Relaxed structures: AgPSe

Films of AgPSe with (100) faces were cut to different thicknesses. Each has the bulk's composition, and bare surfaces. Indices refer to the conventional cell of the ordered crystal (Pnma). The in-plane lattice was held at the bulk's, and all atoms relaxed.

AgPSe (Pnma), relaxed in r2SCAN+SOC:
{"group": "Pnma", "cell": {"a": 12.419, "b": 3.655, "c": 6.021}, "sites": [["Ag", "4c", 0.1394, 0.25, 0.0969], ["P", "4c", 0.0032, 0.25, 0.3806], ["Se", "4c", 0.1609, 0.75, 0.7735]]}

The (100) surface of AgPSe (Pnma), 6.1 Å film, relaxed in r2SCAN:
6
Lattice="3.6558 0 0 0 6.0242 0 0 0 16.9653" pbc="T T F"
Se 2.742 4.529 6.389
Ag 0.914 2.736 7.175
P 0.914 0.72 8.482
P 2.742 5.305 8.483
Ag 2.742 3.289 9.791
Se 0.914 1.495 10.577

The (100) surface of AgPSe (Pnma), 6.1 Å film, relaxed in PBEsol:
6
Lattice="3.6307 0 0 0 5.9349 0 0 0 16.9653" pbc="T T F"
Se 2.723 4.453 6.4
Ag 0.908 2.744 7.239
P 0.908 0.705 8.456
P 2.723 5.23 8.509
Ag 2.723 3.191 9.727
Se 0.908 1.482 10.566

The (100) surface of AgPSe (Pnma), 6.1 Å film, relaxed in r2SCAN+SOC:
6
Lattice="3.6554 0 0 0 6.0214 0 0 0 16.9653" pbc="T T F"
Se 2.742 4.526 6.388
Ag 0.914 2.735 7.176
P 0.914 0.719 8.482
P 2.742 5.302 8.483
Ag 2.742 3.287 9.789
Se 0.914 1.495 10.578

The (100) surface of AgPSe (Pnma), 12.3 Å film, relaxed in r2SCAN:
12
Lattice="3.6558 0 0 0 6.0242 0 0 0 23.0909" pbc="T T F"
Se 2.742 4.457 6.358
Ag 0.914 2.656 7.086
P 0.914 0.663 8.412
P 2.742 5.246 8.442
Ag 2.742 3.498 10.105
Se 0.914 1.553 10.468
Se 2.742 4.565 12.622
Ag 0.914 0.486 12.985
P 0.914 2.234 14.649
P 2.742 3.675 14.679
Ag 2.742 5.669 16.005
Se 0.914 1.445 16.733

The (100) surface of AgPSe (Pnma), 12.3 Å film, relaxed in PBEsol:
12
Lattice="3.6307 0 0 0 5.9349 0 0 0 23.0909" pbc="T T F"
Se 2.723 4.376 6.414
Ag 0.908 2.648 7.172
P 0.908 0.643 8.431
P 2.723 5.167 8.513
Ag 2.723 3.428 10.141
Se 0.908 1.542 10.503
Se 2.723 4.51 12.588
Ag 0.908 0.461 12.95
P 0.908 2.2 14.578
P 2.723 3.61 14.66
Ag 2.723 5.615 15.918
Se 0.908 1.409 16.677

The (100) surface of AgPSe (Pnma), 12.3 Å film, relaxed in r2SCAN+SOC:
12
Lattice="3.6554 0 0 0 6.0214 0 0 0 23.0909" pbc="T T F"
Se 2.742 4.454 6.358
Ag 0.914 2.655 7.087
P 0.914 0.662 8.412
P 2.742 5.243 8.442
Ag 2.742 3.497 10.105
Se 0.914 1.553 10.469
Se 2.742 4.563 12.621
Ag 0.914 0.486 12.986
P 0.914 2.232 14.649
P 2.742 3.673 14.679
Ag 2.742 5.666 16.004
Se 0.914 1.443 16.733

The (100) surface of AgPSe (Pnma), 18.4 Å film, relaxed in r2SCAN:
18
Lattice="3.6558 0 0 0 6.0242 0 0 0 29.2164" pbc="T T F"
Se 2.742 4.557 6.317
Ag 0.914 2.756 7.04
P 0.914 0.762 8.365
P 2.742 5.349 8.4
Ag 2.742 3.613 10.074
Se 0.914 1.662 10.418
Se 2.742 4.649 12.6
Ag 0.914 0.571 12.889
P 0.914 2.289 14.574
P 2.742 3.735 14.642
Ag 2.742 5.453 16.328
Se 0.914 1.375 16.616
Se 2.742 4.362 18.799
Ag 0.914 2.412 19.143
P 0.914 0.675 20.816
P 2.742 5.262 20.851
Ag 2.742 3.268 22.177
Se 0.914 1.467 22.899

The (100) surface of AgPSe (Pnma), 18.4 Å film, relaxed in PBEsol:
18
Lattice="3.6307 0 0 0 5.9349 0 0 0 29.2164" pbc="T T F"
Se 2.723 4.481 6.415
Ag 0.908 2.75 7.163
P 0.908 0.748 8.425
P 2.723 5.275 8.515
Ag 2.723 3.554 10.162
Se 0.908 1.662 10.491
Se 2.723 4.605 12.613
Ag 0.908 0.557 12.89
P 0.908 2.262 14.547
P 2.723 3.673 14.67
Ag 2.723 5.378 16.326
Se 0.908 1.33 16.604
Se 2.723 4.273 18.725
Ag 0.908 2.38 19.055
P 0.908 0.66 20.702
P 2.723 5.187 20.791
Ag 2.723 3.185 22.053
Se 0.908 1.454 22.801

The (100) surface of AgPSe (Pnma), 18.4 Å film, relaxed in r2SCAN+SOC:
18
Lattice="3.6554 0 0 0 6.0214 0 0 0 29.2164" pbc="T T F"
Se 2.742 4.559 6.317
Ag 0.914 2.759 7.042
P 0.914 0.766 8.366
P 2.742 5.351 8.401
Ag 2.742 3.615 10.072
Se 0.914 1.666 10.419
Se 2.742 4.648 12.6
Ag 0.914 0.572 12.888
P 0.914 2.288 14.574
P 2.742 3.734 14.643
Ag 2.742 5.45 16.328
Se 0.914 1.373 16.617
Se 2.742 4.355 18.797
Ag 0.914 2.407 19.144
P 0.914 0.671 20.816
P 2.742 5.255 20.851
Ag 2.742 3.262 22.175
Se 0.914 1.463 22.9
